Tl6VO5 (I4mm)

The starting structure is that of Na6PbO5 (I4mm), with Pb replaced by V, and Na replaced by Tl.

Method
VASP relaxed the atoms and the lattice in PBE+U, with PBE PAW potentials (O, V_pv, Tl_d), a 520 eV cutoff, Gaussian smearing of 0.05 eV, U = 3.25 eV on V d and 3×3×2 k-points along the computed cell's own vectors. r2SCAN was run once at that geometry, with no U, from the same starting spins. The spins are collinear and spin–orbit coupling is left out, so no moment has an orbital part. An atom's moment is the part within a sphere round it, so the atoms' moments needn't add up to the cell's. In a test, such moments on V to Ni lay typically 0.2 to 0.4 μB from measured ordered moments. In a test, a search of spin orders like the one below ended with antiparallel spins for three in four known antiferromagnets, and with parallel ones for seven in eight ferromagnets.

Computing times, on virtual CPUs of a shared server
Method | k-points | Work | Runs | Total CPU time
PBE+U (VASP) | 3×3×2 | 1 cell of 24 atoms, relaxed | 26 | 15 h
r2SCAN (VASP) | 3×3×2 | 1 cell of 24 atoms, fixed geometry | 1 | 1.8 h
A total includes any relaxation, mostly from another method's geometry, and further runs for band edges, spin states, other properties or references, whose cells and meshes can differ.

A machine-learned potential finds that the relaxed structure, once disturbed, distorts and gains about 24 meV per atom or more. The atoms moved far, or the cell changed much in shape, as it relaxed. So its bonds may not be those of the starting structure. The PBE+U formation energy is against the pure elements, each relaxed by the same method but with no U on V. It includes the fitted corrections of Wang et al. (2021) that the Materials Project uses: −0.687 eV for each O and −1.700 eV for each V. In a test on known compounds, such values lay typically 0.05 eV per atom from measured enthalpies, and over 0.18 in one case of ten. It doesn't show whether the crystal is stable against other compounds.

Results
Net spin moment of the 24-atom cell: PBE+U gives 0.00 μB, r2SCAN gives 0.00 μB
Formation energy: PBE+U gives −1.171 eV/atom
Volume: PBE+U gives 27.38 Å³ per atom

In PBE+U the state given has antiparallel spins that cancel, and a gap at the computed k-points. Its spins started with sizes of 3 μB on V. The cell was doubled to hold this order. The crystal was first relaxed from a start with parallel spins, and two other patterns of signs were then tried at that geometry. The lower lay 22 meV per atom of V below the first state, so it was relaxed in its turn and is the one given. The first had parallel spins, with a net moment of 1.90 μB for this cell. An order that wasn't tried may lie lower. The relaxation kept the symmetry of the atoms and their starting spins. Any distortions of under 0.02 Å were then averaged out.

Structure
The crystal is tetragonal (I4mm). Its 24-atom cell in fractional coordinates:
a, b, c = 7.876, 7.876, 10.634 Å; α, β, γ = 90°, 90°, 84.92°
O 0.4093 0.6696 0.3699
O 0.862 0.862 0
O 0.6696 0.4093 0.3699
O 0.1696 0.9093 0.1301
O 0.9093 0.1696 0.1301
O 0.9093 0.1696 0.8699
O 0.362 0.362 0.5
O 0.1696 0.9093 0.8699
O 0.6696 0.4093 0.6301
O 0.4093 0.6696 0.6301
V 0.0122 0.0122 0
V 0.5122 0.5122 0.5
Tl 0.1735 0.6501 0
Tl 0.4118 0.4118 0.2383
Tl 0.9118 0.9118 0.2617
Tl 0.4253 0.9253 0.25
Tl 0.6501 0.1735 0
Tl 0.9253 0.4253 0.25
Tl 0.6735 0.1501 0.5
Tl 0.9118 0.9118 0.7383
Tl 0.4118 0.4118 0.7617
Tl 0.9253 0.4253 0.75
Tl 0.1501 0.6735 0.5
Tl 0.4253 0.9253 0.75

Spin moments in μB, in the same order of atoms:
PBE+U: 0.01 −0.06 0.01 −0.01 −0.01 −0.01 0.06 −0.01 0.01 0.01 0.97 −0.97 0.00 0.00 0.00 0.00 0.00 0.00 0.00 0.00 0.00 0.00 0.00 0.00
r2SCAN: 0.01 −0.07 0.01 −0.01 −0.01 −0.01 0.07 −0.01 0.01 0.01 0.84 −0.84 0.01 0.00 0.01 0.00 0.01 0.00 −0.01 0.01 0.00 0.00 −0.01 0.00